Relaxed structures from a DFT study of interstitial Ru in CaF2 (Fm-3m)

They can include metastable forms and reference structures, such as a clean host or a free molecule. Learned potentials proposed many of the starting structures, and made any amorphous part.

A periodic cell (Ca20F40Ru, charge -4, net moment 2 μB), relaxed in HSE06:
61
Lattice="-2.7192 5.4383 8.1575 8.1575 5.4383 2.7192 -8.1575 5.4383 -2.7192" pbc="T T T"
F -4.104 4.056 -1.361
F -6.939 6.781 -1.396
F -5.176 8.374 -0.18
Ca -2.771 8.088 -0.083
Ca -5.494 5.575 -0.036
Ca -0.038 5.568 0.049
Ca -2.795 2.805 0.231
F -4.298 4.145 1.266
F -1.378 4.232 1.336
F 1.23 4.183 1.32
F 1.37 6.838 1.345
F 1.407 9.553 1.295
F -3.999 6.682 1.391
F -6.794 6.901 1.383
F -1.361 6.878 1.48
F 3.98 7.018 1.496
F -3.837 9.582 1.474
F -1.243 9.723 1.588
Ca -5.333 8.245 2.51
Ca 2.876 5.285 2.603
Ca 0.016 2.789 2.722
Ca 0.018 8.222 2.725
Ca -2.642 11.01 2.783
Ca -2.814 5.301 2.853
F 1.249 9.735 3.881
F 1.387 6.923 4.017
F -3.946 7.022 3.963
F -9.324 9.682 4.027
F -1.18 4.183 4.132
F 1.424 4.253 4.113
F 4.026 6.684 4.077
F -1.334 6.844 4.125
F 6.809 6.89 4.086
F -6.695 9.393 4.06
F -4.027 9.504 4.097
F -1.206 12.232 4.13
F -1.373 9.55 4.175
F -3.969 12.015 4.269
Ca 0.08 5.568 5.41
Ca -5.43 10.764 5.447
Ca -2.744 13.63 5.365
Ca -2.621 8.233 5.501
Ca 0.037 10.843 5.487
Ca 2.835 8.094 5.561
F 5.196 8.398 5.649
F 0.823 8.919 6.257
F -6.885 11.999 6.637
F 1.542 6.537 6.703
F 1.246 12.34 6.692
F -1.264 6.882 6.821
F -4.159 9.383 6.822
F -1.398 12.3 6.785
F -3.914 6.913 6.942
F -1.516 9.672 6.861
F -4.256 11.935 6.933
F -3.363 14.196 7.503
Ca -0.073 13.673 8.119
Ca -2.746 16.246 8.119
Ru 2.729 9.395 8.185
Ca 2.748 11.71 8.179
Ca 0.057 8.173 8.278

A periodic cell (Ca20F40Ru, charge -1, net moment 3 μB), relaxed in HSE06:
61
Lattice="-2.7192 5.4383 8.1575 8.1575 5.4383 2.7192 -8.1575 5.4383 -2.7192" pbc="T T T"
F -6.881 6.801 -1.44
Ca -2.968 8.114 -0.241
Ca -5.498 5.473 -0.089
Ca -2.761 2.761 -0.04
F -5.302 8.389 0.118
F 1.249 4.17 1.247
F -4.086 3.958 1.349
F -4.082 6.501 1.275
F -6.951 6.712 1.295
F 1.396 6.803 1.333
F -1.323 6.914 1.267
F 1.451 9.505 1.272
F -1.384 4.195 1.362
F -1.059 9.865 1.559
Ca -5.63 8.117 2.459
Ru -2.873 8.498 2.495
Ca 0.044 2.8 2.666
Ca 2.705 5.326 2.678
Ca -2.724 5.435 2.705
Ca 0.082 8.191 2.679
Ca -2.682 11.17 2.723
F 4.035 6.73 4.005
F 1.366 6.829 4.038
F 6.776 7.009 4.037
F -6.766 9.508 4.026
F 1.386 9.539 4.018
F -9.524 9.576 4.048
F -4.117 12.422 4.035
F -1.423 4.091 4.068
F 1.182 4.213 4.108
F -1.348 6.771 4.091
F -4.149 6.906 4.051
F -1.283 9.498 4.148
F -1.366 12.334 4.12
F -3.913 9.806 4.293
Ca -0.04 5.507 5.444
Ca 2.672 8.191 5.388
Ca -5.464 10.894 5.372
Ca -0.049 10.88 5.428
Ca -2.756 13.67 5.441
Ca -2.736 8.219 5.469
F -6.875 12.159 6.602
F 1.329 6.828 6.733
F 1.32 9.532 6.711
F 1.305 12.241 6.726
F -4.146 12.253 6.714
F -4.087 6.812 6.76
F -1.378 6.872 6.788
F -6.79 9.534 6.753
F -1.395 9.578 6.801
F 4.046 9.623 6.798
F -1.409 12.299 6.786
F -4.108 9.528 6.859
Ca -2.732 5.486 8.113
Ca -2.777 10.957 8.117
Ca 2.715 10.967 8.079
Ca 0.014 13.605 8.117
Ca -0.058 8.215 8.178
F 1.392 9.65 9.297
F 1.363 12.281 9.466
F 4.045 9.531 9.552

A periodic cell (Ca20F40Ru, charge -4), relaxed in DD-RSH-CAM:
61
Lattice="-2.7192 5.4383 8.1575 8.1575 5.4383 2.7192 -8.1575 5.4383 -2.7192" pbc="T T T"
F -6.961 6.866 -1.319
Ca -5.53 5.509 -0.021
Ca -0.056 5.554 0.046
Ca -2.78 2.765 0.121
Ca -2.547 8.217 0.071
F -4.248 4.142 1.237
F -1.412 4.147 1.237
F -4.088 6.812 1.265
F 1.43 9.63 1.304
F 1.212 4.167 1.409
F 1.399 6.798 1.376
F -6.752 6.887 1.357
F 3.998 6.903 1.425
F -3.973 9.592 1.526
F -1.413 6.738 1.608
F -1.352 9.642 1.602
F 3.67 3.538 1.825
Ca -5.375 8.228 2.635
Ca -0.144 2.787 2.708
Ca 2.777 5.407 2.698
Ca 0.029 8.177 2.667
Ca -2.866 5.24 2.768
Ca -2.675 11.047 2.798
F -1.104 4.433 3.897
F -3.842 7.013 3.925
F -9.46 9.58 3.865
F 1.226 9.646 3.912
F 1.432 6.843 3.989
F 1.474 4.125 4.086
F 4.045 6.744 4.07
F 6.766 6.807 4.057
F -6.836 9.464 4.057
F -1.192 12.258 4.135
F -4.154 9.462 4.154
F -1.437 9.683 4.212
F -1.179 7.076 4.256
F -4.021 11.979 4.272
Ca 0.066 5.532 5.389
Ca -2.625 8.287 5.492
Ca -5.516 10.803 5.465
Ca 0.06 10.874 5.466
Ca 2.889 8.126 5.614
Ca -3.03 13.624 5.556
F 5.254 8.365 5.697
F 0.975 9.066 6.447
F -7.087 11.925 6.578
F 1.495 6.594 6.662
F 1.315 12.378 6.718
F -6.807 9.391 6.759
F -4.119 9.517 6.792
F -1.339 12.132 6.77
F -1.312 6.761 6.856
F -3.91 7.063 6.939
F -1.465 9.547 6.938
F -4.319 11.995 6.962
F -2.899 13.752 8.017
Ca -0.194 13.647 8.07
Ca -2.834 16.158 8.056
Ca -0.059 8.1 8.2
Ru 2.612 9.362 8.24
Ca 2.875 11.646 8.16

A periodic cell (Ca20F40Ru, charge +3, atomic moments summing to 1 μB), relaxed in r2SCAN:
61
Lattice="-2.7192 5.4383 8.1575 8.1575 5.4383 2.7192 -8.1575 5.4383 -2.7192" pbc="T T T"
F -6.736 6.768 -1.413
Ca -2.72 2.718 -0.004
Ca -5.399 5.422 -0.021
Ca -2.719 8.157 -0.004
Ca -0.043 5.401 0.054
F -4.066 4.07 1.331
F -6.78 6.737 1.34
F -4.043 6.77 1.333
F 1.323 6.786 1.32
F -4.137 9.523 1.321
F -1.355 4.054 1.437
F 1.395 4.089 1.395
F -1.376 6.773 1.359
F -1.397 9.5 1.354
F 1.298 9.546 1.407
F -6.935 9.252 1.492
Ca 0.067 2.645 2.468
Ca -2.74 5.444 2.679
Ca 2.761 5.474 2.659
Ca 8.118 5.454 2.735
Ca -5.198 8.104 2.677
Ca -0.06 8.128 2.696
Ru -8.157 8.156 2.716
Ca -2.771 10.832 2.661
F -7.036 9.377 3.922
F 1.351 6.7 4.043
F 4.083 6.785 4.032
F 1.383 9.401 4.04
F -4.118 6.776 4.104
F -1.432 6.787 4.078
F 6.774 6.763 4.126
F -4.164 9.526 4.088
F -1.423 9.531 4.057
F -9.534 9.577 4.094
F -3.992 12.225 4.063
F -1.121 12.373 4.228
F -1.206 3.942 4.311
Ca 2.77 8.125 5.394
Ca 0.059 10.589 5.374
Ca -0.059 5.724 5.497
Ca -2.77 8.188 5.478
Ca -5.386 10.92 5.49
Ca -2.958 13.648 5.474
F 1.206 12.37 6.56
F -6.774 9.551 6.745
F -1.222 12.5 6.659
F -4.091 6.805 6.82
F 1.423 6.782 6.814
F -1.383 6.913 6.832
F -4.082 9.528 6.838
F 1.432 9.526 6.793
F 4.119 9.537 6.766
F -1.35 9.615 6.829
F -4.02 12.229 6.83
F -6.759 12.252 6.797
Ca 0.06 8.185 8.176
Ca 2.741 10.87 8.191
Ca -0.068 13.667 8.403
F 1.355 12.259 9.434
F 1.376 9.541 9.512
F 4.044 9.544 9.537

A periodic cell (Ca20F40Ru, charge +2, net moment 2 μB), relaxed in DD-RSH-CAM:
61
Lattice="-2.7192 5.4383 8.1575 8.1575 5.4383 2.7192 -8.1575 5.4383 -2.7192" pbc="T T T"
F -6.787 6.78 -1.398
F -4.089 4.105 -1.318
F -4.078 6.816 -1.348
Ca -2.738 2.718 0.003
Ca -5.44 5.444 0.008
Ca -0.062 5.404 0.048
Ca -2.739 8.157 0.003
F -6.843 6.741 1.339
F 1.333 6.793 1.296
F -4.127 9.541 1.34
F -4.092 4.089 1.362
F -1.379 4.058 1.424
F 1.348 4.082 1.43
F 4.073 4.106 1.36
F -4.077 6.804 1.371
F -1.392 6.769 1.365
F -1.399 9.497 1.354
F 1.31 9.533 1.404
F -6.92 9.306 1.559
Ca -0.007 2.624 2.517
Ca -2.761 5.44 2.7
Ca 8.12 5.431 2.718
Ca 2.742 5.47 2.678
Ca -0.054 8.116 2.69
Ru -8.177 8.157 2.722
Ca -5.221 8.172 2.736
Ca -2.741 10.867 2.695
F 1.343 6.716 4.05
F 4.064 6.803 4.046
F 6.769 6.77 4.043
F -1.351 12.176 4.046
F -1.406 6.72 4.09
F -4.116 6.784 4.104
F -1.397 9.428 4.069
F 1.344 9.426 4.059
F -4.077 9.53 4.104
F -9.511 9.572 4.105
F -6.846 9.576 4.118
F -4.119 12.222 4.06
F -1.282 3.866 4.265
Ca 2.729 8.155 5.401
Ca -0.02 10.646 5.356
Ca -2.976 13.58 5.428
Ca -0.018 5.667 5.527
Ca -2.768 8.159 5.482
Ca -5.455 10.885 5.469
F -1.276 12.446 6.604
F 1.243 12.447 6.618
F -4.105 6.786 6.802
F -1.383 6.887 6.824
F 1.358 6.886 6.814
F -4.102 9.51 6.836
F 4.078 9.529 6.779
F -1.382 9.597 6.833
F 1.367 9.593 6.793
F -4.069 12.21 6.824
Ca 0.016 8.198 8.193
Ca 2.722 10.873 8.183
Ca -0.031 13.69 8.366
F 4.039 9.51 9.512
F 1.34 12.255 9.459

A periodic cell (Ca20F40Ru, charge +3, atomic moments summing to 1 μB), relaxed in r2SCAN:
61
Lattice="-2.7192 5.4383 8.1575 8.1575 5.4383 2.7192 -8.1575 5.4383 -2.7192" pbc="T T T"
F -6.766 6.787 -1.319
Ca -5.402 5.408 -0.053
Ca -2.721 2.717 0.001
Ca -0.036 5.425 0.024
Ca -2.72 8.155 0.001
Ca -0.038 10.907 0.06
F -4.076 4.092 1.313
F 1.416 4.105 1.312
F -4.136 6.791 1.331
F -4.042 9.543 1.343
F 1.328 9.526 1.325
F -1.381 4.108 1.411
F -1.403 6.811 1.361
F 1.302 6.77 1.412
F -1.381 9.541 1.364
F -6.937 7.058 1.5
Ca 0.07 2.791 2.477
Ca 2.752 5.449 2.702
Ca -2.772 5.473 2.67
Ru -8.155 8.156 2.721
Ca -5.204 8.208 2.686
Ca -0.059 8.185 2.692
Ca -2.74 10.876 2.689
F -6.954 9.383 3.846
F -9.378 9.255 3.942
F 1.38 6.912 4.048
F 1.378 4.136 4.069
F -4.163 6.788 4.089
F -1.423 6.786 4.065
F 4.091 6.801 4.053
F -4.117 9.535 4.106
F -1.43 9.522 4.085
F 1.35 9.607 4.05
F -4.04 12.216 4.057
F -1.118 3.94 4.234
F 6.805 6.821 4.158
F -1.206 12.371 4.318
Ca 0.058 5.723 5.379
Ca 2.781 8.187 5.397
Ca -2.781 8.125 5.488
Ca -0.055 10.595 5.5
Ca -5.414 10.877 5.474
Ca -2.957 13.543 5.476
F -6.806 9.496 6.724
F 1.117 12.374 6.651
F -1.348 6.706 6.832
F -4.082 6.781 6.85
F 1.429 6.791 6.799
F -1.379 9.402 6.834
F -4.091 9.511 6.831
F 1.421 9.527 6.816
F 4.163 9.526 6.793
F -6.777 12.206 6.797
F -4.113 12.208 6.821
F -1.377 12.179 6.815
Ca 0.061 8.13 8.194
Ca 2.769 10.839 8.21
Ca -0.069 13.523 8.408
F 1.404 9.503 9.523
F 1.379 12.202 9.473
F 4.135 9.523 9.551
